Relaxed structures: YRu2GeSi

Biaxial strain was applied to YRu2GeSi in the (001) plane. Positive strain is tensile. The atoms and the rest of the lattice relaxed, so that the only stress is the imposed one.

YRu2GeSi (I4mm), relaxed in optB86b-vdW (VASP):
{"group": "I4mm", "cell": {"a": 4.2, "c": 9.709}, "sites": [["Ge", "2a", 0, 0, 0.6257], ["Ru", "4b", 0, 0.5, 0.2553], ["Si", "2a", 0, 0, 0.3651], ["Y", "2a", 0, 0, 0]]}

YRu2GeSi (I4mm), relaxed in r2SCAN+SOC (our DFT code):
{"group": "I4mm", "cell": {"a": 4.197, "c": 9.69}, "sites": [["Ge", "2a", 0, 0, 0.6275], ["Ru", "4b", 0, 0.5, 0.255], ["Si", "2a", 0, 0, 0.3638], ["Y", "2a", 0, 0, 0.0001]]}

YRu2GeSi (I4mm), relaxed in rMS-RPBEl (VASP):
{"group": "I4mm", "cell": {"a": 4.199, "c": 9.701}, "sites": [["Ge", "2a", 0, 0, 0.6277], ["Ru", "4b", 0, 0.5, 0.2546], ["Si", "2a", 0, 0, 0.3644], ["Y", "2a", 0, 0, 0.0003]]}

YRu2GeSi (I4mm), relaxed in HSE06 (our DFT code):
{"group": "I4mm", "cell": {"a": 4.2, "c": 9.591}, "sites": [["Ge", "2a", 0, 0, 0.6297], ["Ru", "4b", 0, 0.5, 0.2551], ["Si", "2a", 0, 0, 0.3615], ["Y", "2a", 0, 0, 0]]}

YRu2GeSi (I4mm), relaxed in HSE12+SOC (our DFT code):
{"group": "I4mm", "cell": {"a": 4.199, "c": 9.56}, "sites": [["Ge", "2a", 0, 0, 0.6304], ["Ru", "4b", 0, 0.5, 0.2551], ["Si", "2a", 0, 0, 0.3609], ["Y", "2a", 0, 0, 0.0001]]}

YRu2GeSi (I4mm), +1% biaxial strain in the (001) plane, relaxed in r2SCAN (our DFT code):
{"group": "I4mm", "cell": {"a": 4.24, "c": 9.604}, "sites": [["Ge", "2a", 0, 0, 0.6288], ["Ru", "4b", 0, 0.5, 0.255], ["Si", "2a", 0, 0, 0.3626], ["Y", "2a", 0, 0, 0.0002]]}

YRu2GeSi (I4mm), +1% biaxial strain in the (001) plane, relaxed in PBEsol (our DFT code):
{"group": "I4mm", "cell": {"a": 4.207, "c": 9.572}, "sites": [["Ge", "2a", 0, 0, 0.6272], ["Ru", "4b", 0, 0.5, 0.2549], ["Si", "2a", 0, 0, 0.364], ["Y", "2a", 0, 0, 0.0005]]}

YRu2GeSi (I4mm), +1% biaxial strain in the (001) plane, relaxed in optB86b-vdW (VASP):
{"group": "I4mm", "cell": {"a": 4.242, "c": 9.622}, "sites": [["Ge", "2a", 0, 0, 0.627], ["Ru", "4b", 0, 0.5, 0.2553], ["Si", "2a", 0, 0, 0.3638], ["Y", "2a", 0, 0, 0.0001]]}

YRu2GeSi (I4mm), +1% biaxial strain in the (001) plane, relaxed in r2SCAN+SOC (our DFT code):
{"group": "I4mm", "cell": {"a": 4.239, "c": 9.609}, "sites": [["Ge", "2a", 0, 0, 0.6287], ["Ru", "4b", 0, 0.5, 0.255], ["Si", "2a", 0, 0, 0.3627], ["Y", "2a", 0, 0, 0.0002]]}

YRu2GeSi (I4mm), +1% biaxial strain in the (001) plane, relaxed in rMS-RPBEl (VASP):
{"group": "I4mm", "cell": {"a": 4.241, "c": 9.623}, "sites": [["Ge", "2a", 0, 0, 0.6283], ["Ru", "4b", 0, 0.5, 0.2546], ["Si", "2a", 0, 0, 0.3632], ["Y", "2a", 0, 0, 0.0008]]}

YRu2GeSi (I4mm), +1% biaxial strain in the (001) plane, relaxed in HSE06 (our DFT code):
{"group": "I4mm", "cell": {"a": 4.242, "c": 9.515}, "sites": [["Ge", "2a", 0, 0, 0.6308], ["Ru", "4b", 0, 0.5, 0.2551], ["Si", "2a", 0, 0, 0.3605], ["Y", "2a", 0, 0, 0.0001]]}

YRu2GeSi (I4mm), +1% biaxial strain in the (001) plane, relaxed in HSE12+SOC (our DFT code):
{"group": "I4mm", "cell": {"a": 4.241, "c": 9.485}, "sites": [["Ge", "2a", 0, 0, 0.6314], ["Ru", "4b", 0, 0.5, 0.255], ["Si", "2a", 0, 0, 0.3598], ["Y", "2a", 0, 0, 0.0002]]}

YRu2GeSi (I4mm), +2% biaxial strain in the (001) plane, relaxed in r2SCAN (our DFT code):
{"group": "I4mm", "cell": {"a": 4.282, "c": 9.528}, "sites": [["Ge", "2a", 0, 0, 0.6298], ["Ru", "4b", 0, 0.5, 0.2549], ["Si", "2a", 0, 0, 0.3616], ["Y", "2a", 0, 0, 0.0003]]}

YRu2GeSi (I4mm), +2% biaxial strain in the (001) plane, relaxed in PBEsol (our DFT code):
{"group": "I4mm", "cell": {"a": 4.249, "c": 9.492}, "sites": [["Ge", "2a", 0, 0, 0.6284], ["Ru", "4b", 0, 0.5, 0.2549], ["Si", "2a", 0, 0, 0.3629], ["Y", "2a", 0, 0, 0.0005]]}

YRu2GeSi (I4mm), +2% biaxial strain in the (001) plane, relaxed in optB86b-vdW (VASP):
{"group": "I4mm", "cell": {"a": 4.284, "c": 9.541}, "sites": [["Ge", "2a", 0, 0, 0.628], ["Ru", "4b", 0, 0.5, 0.2553], ["Si", "2a", 0, 0, 0.3627], ["Y", "2a", 0, 0, 0.0002]]}

YRu2GeSi (I4mm), +2% biaxial strain in the (001) plane, relaxed in r2SCAN+SOC (our DFT code):
{"group": "I4mm", "cell": {"a": 4.281, "c": 9.532}, "sites": [["Ge", "2a", 0, 0, 0.6298], ["Ru", "4b", 0, 0.5, 0.2549], ["Si", "2a", 0, 0, 0.3616], ["Y", "2a", 0, 0, 0.0003]]}

YRu2GeSi (I4mm), +2% biaxial strain in the (001) plane, relaxed in rMS-RPBEl (VASP):
{"group": "I4mm", "cell": {"a": 4.283, "c": 9.55}, "sites": [["Ge", "2a", 0, 0, 0.6289], ["Ru", "4b", 0, 0.5, 0.2546], ["Si", "2a", 0, 0, 0.3622], ["Y", "2a", 0, 0, 0.0011]]}

YRu2GeSi (I4mm), +2% biaxial strain in the (001) plane, relaxed in HSE06 (our DFT code):
{"group": "I4mm", "cell": {"a": 4.284, "c": 9.443}, "sites": [["Ge", "2a", 0, 0, 0.6318], ["Ru", "4b", 0, 0.5, 0.255], ["Si", "2a", 0, 0, 0.3595], ["Y", "2a", 0, 0, 0.0002]]}

YRu2GeSi (I4mm), +2% biaxial strain in the (001) plane, relaxed in HSE12+SOC (our DFT code):
{"group": "I4mm", "cell": {"a": 4.283, "c": 9.415}, "sites": [["Ge", "2a", 0, 0, 0.6324], ["Ru", "4b", 0, 0.5, 0.255], ["Si", "2a", 0, 0, 0.3589], ["Y", "2a", 0, 0, 0.0002]]}

YRu2GeSi (I4mm), +3% biaxial strain in the (001) plane, relaxed in r2SCAN (our DFT code):
{"group": "I4mm", "cell": {"a": 4.324, "c": 9.456}, "sites": [["Ge", "2a", 0, 0, 0.6308], ["Ru", "4b", 0, 0.5, 0.2549], ["Si", "2a", 0, 0, 0.3607], ["Y", "2a", 0, 0, 0.0003]]}

YRu2GeSi (I4mm), +3% biaxial strain in the (001) plane, relaxed in PBEsol (our DFT code):
{"group": "I4mm", "cell": {"a": 4.29, "c": 9.417}, "sites": [["Ge", "2a", 0, 0, 0.6294], ["Ru", "4b", 0, 0.5, 0.2549], ["Si", "2a", 0, 0, 0.3618], ["Y", "2a", 0, 0, 0.0006]]}

YRu2GeSi (I4mm), +3% biaxial strain in the (001) plane, relaxed in optB86b-vdW (VASP):
{"group": "I4mm", "cell": {"a": 4.326, "c": 9.464}, "sites": [["Ge", "2a", 0, 0, 0.629], ["Ru", "4b", 0, 0.5, 0.2552], ["Si", "2a", 0, 0, 0.3617], ["Y", "2a", 0, 0, 0.0003]]}

YRu2GeSi (I4mm), +3% biaxial strain in the (001) plane, relaxed in r2SCAN+SOC (our DFT code):
{"group": "I4mm", "cell": {"a": 4.323, "c": 9.46}, "sites": [["Ge", "2a", 0, 0, 0.6307], ["Ru", "4b", 0, 0.5, 0.2549], ["Si", "2a", 0, 0, 0.3607], ["Y", "2a", 0, 0, 0.0004]]}

YRu2GeSi (I4mm), +3% biaxial strain in the (001) plane, relaxed in rMS-RPBEl (VASP):
{"group": "I4mm", "cell": {"a": 4.325, "c": 9.476}, "sites": [["Ge", "2a", 0, 0, 0.6299], ["Ru", "4b", 0, 0.5, 0.2546], ["Si", "2a", 0, 0, 0.3612], ["Y", "2a", 0, 0, 0.0011]]}

YRu2GeSi (I4mm), +3% biaxial strain in the (001) plane, relaxed in HSE06 (our DFT code):
{"group": "I4mm", "cell": {"a": 4.326, "c": 9.375}, "sites": [["Ge", "2a", 0, 0, 0.6326], ["Ru", "4b", 0, 0.5, 0.255], ["Si", "2a", 0, 0, 0.3587], ["Y", "2a", 0, 0, 0.0003]]}

YRu2GeSi (I4mm), +3% biaxial strain in the (001) plane, relaxed in HSE12+SOC (our DFT code):
{"group": "I4mm", "cell": {"a": 4.325, "c": 9.348}, "sites": [["Ge", "2a", 0, 0, 0.6332], ["Ru", "4b", 0, 0.5, 0.2549], ["Si", "2a", 0, 0, 0.3581], ["Y", "2a", 0, 0, 0.0003]]}

YRu2GeSi (I4mm), +3% biaxial strain in the (001) plane, other dimensions held, relaxed in r2SCAN (our DFT code):
{"group": "I4mm", "cell": {"a": 4.324, "c": 9.685}, "sites": [["Ge", "2a", 0, 0, 0.632], ["Ru", "4b", 0, 0.5, 0.255], ["Si", "2a", 0, 0, 0.3598], ["Y", "2a", 0, 0, 0.9997]]}

YRu2GeSi (I4mm), +3% biaxial strain in the (001) plane, other dimensions held, relaxed in PBEsol (our DFT code):
{"group": "I4mm", "cell": {"a": 4.29, "c": 9.661}, "sites": [["Ge", "2a", 0, 0, 0.6304], ["Ru", "4b", 0, 0.5, 0.255], ["Si", "2a", 0, 0, 0.3612], ["Y", "2a", 0, 0, 0.9999]]}

YRu2GeSi (I4mm), +3% biaxial strain in the (001) plane, other dimensions held, relaxed in optB86b-vdW (VASP):
{"group": "I4mm", "cell": {"a": 4.326, "c": 9.71}, "sites": [["Ge", "2a", 0, 0, 0.63], ["Ru", "4b", 0, 0.5, 0.2554], ["Si", "2a", 0, 0, 0.3612], ["Y", "2a", 0, 0, 0.9995]]}

YRu2GeSi (I4mm), +3% biaxial strain in the (001) plane, other dimensions held, relaxed in r2SCAN+SOC (our DFT code):
{"group": "I4mm", "cell": {"a": 4.323, "c": 9.69}, "sites": [["Ge", "2a", 0, 0, 0.6319], ["Ru", "4b", 0, 0.5, 0.255], ["Si", "2a", 0, 0, 0.3599], ["Y", "2a", 0, 0, 0.9997]]}

YRu2GeSi (I4mm), +3% biaxial strain in the (001) plane, other dimensions held, relaxed in rMS-RPBEl (VASP):
{"group": "I4mm", "cell": {"a": 4.325, "c": 9.701}, "sites": [["Ge", "2a", 0, 0, 0.6312], ["Ru", "4b", 0, 0.5, 0.2547], ["Si", "2a", 0, 0, 0.3606], ["Y", "2a", 0, 0, 0.0004]]}

YRu2GeSi (I4mm), +3% biaxial strain in the (001) plane, other dimensions held, relaxed in HSE06 (our DFT code):
{"group": "I4mm", "cell": {"a": 4.326, "c": 9.591}, "sites": [["Ge", "2a", 0, 0, 0.634], ["Ru", "4b", 0, 0.5, 0.2551], ["Si", "2a", 0, 0, 0.3577], ["Y", "2a", 0, 0, 0.9996]]}

YRu2GeSi (I4mm), +3% biaxial strain in the (001) plane, other dimensions held, relaxed in HSE12+SOC (our DFT code):
{"group": "I4mm", "cell": {"a": 4.325, "c": 9.559}, "sites": [["Ge", "2a", 0, 0, 0.6346], ["Ru", "4b", 0, 0.5, 0.255], ["Si", "2a", 0, 0, 0.357], ["Y", "2a", 0, 0, 0.9997]]}
